Relaxed structures: InGa2B3N6

Hydrostatic pressure was applied to InGa2B3N6. The atoms and the lattice relaxed at each pressure.

InGa2B3N6 (P3m1), unstable to distortion according to a learned potential, relaxed in PBE (VASP):
{"group": "P3m1", "cell": {"a": 2.958, "c": 14.891}, "sites": [["B", "1a", 0, 0, 0.1741], ["B", "1a", 0, 0, 0.8521], ["B", "1c", "2/3", "1/3", 0.3139], ["Ga", "1c", "2/3", "1/3", 0.0079], ["Ga", "1c", "2/3", "1/3", 0.6857], ["In", "1a", 0, 0, 0.4887], ["N", "1a", 0, 0, 0.2766], ["N", "1a", 0, 0, 0.631], ["N", "1a", 0, 0, 0.9529], ["N", "1c", "2/3", "1/3", 0.138], ["N", "1c", "2/3", "1/3", 0.413], ["N", "1c", "2/3", "1/3", 0.8161]]}

InGa2B3N6 (P3m1), at 1.5 GPa, relaxed in PBE (VASP):
{"group": "P3m1", "cell": {"a": 2.949, "c": 14.869}, "sites": [["B", "1a", 0, 0, 0.174], ["B", "1a", 0, 0, 0.8521], ["B", "1c", "2/3", "1/3", 0.3137], ["Ga", "1c", "2/3", "1/3", 0.008], ["Ga", "1c", "2/3", "1/3", 0.6858], ["In", "1a", 0, 0, 0.4889], ["N", "1a", 0, 0, 0.2766], ["N", "1a", 0, 0, 0.631], ["N", "1a", 0, 0, 0.9529], ["N", "1c", "2/3", "1/3", 0.138], ["N", "1c", "2/3", "1/3", 0.4129], ["N", "1c", "2/3", "1/3", 0.8162]]}

InGa2B3N6 (P3m1), at 3 GPa, relaxed in PBE (VASP):
{"group": "P3m1", "cell": {"a": 2.941, "c": 14.847}, "sites": [["B", "1a", 0, 0, 0.174], ["B", "1a", 0, 0, 0.852], ["B", "1c", "2/3", "1/3", 0.3136], ["Ga", "1c", "2/3", "1/3", 0.0081], ["Ga", "1c", "2/3", "1/3", 0.6859], ["In", "1a", 0, 0, 0.489], ["N", "1a", 0, 0, 0.2765], ["N", "1a", 0, 0, 0.6309], ["N", "1a", 0, 0, 0.9528], ["N", "1c", "2/3", "1/3", 0.1381], ["N", "1c", "2/3", "1/3", 0.4128], ["N", "1c", "2/3", "1/3", 0.8162]]}

InGa2B3N6 (P3m1), at 4.5 GPa, relaxed in PBE (VASP):
{"group": "P3m1", "cell": {"a": 2.933, "c": 14.826}, "sites": [["B", "1a", 0, 0, 0.1739], ["B", "1a", 0, 0, 0.8519], ["B", "1c", "2/3", "1/3", 0.3135], ["Ga", "1c", "2/3", "1/3", 0.0082], ["Ga", "1c", "2/3", "1/3", 0.686], ["In", "1a", 0, 0, 0.4891], ["N", "1a", 0, 0, 0.2765], ["N", "1a", 0, 0, 0.6309], ["N", "1a", 0, 0, 0.9528], ["N", "1c", "2/3", "1/3", 0.1381], ["N", "1c", "2/3", "1/3", 0.4127], ["N", "1c", "2/3", "1/3", 0.8163]]}
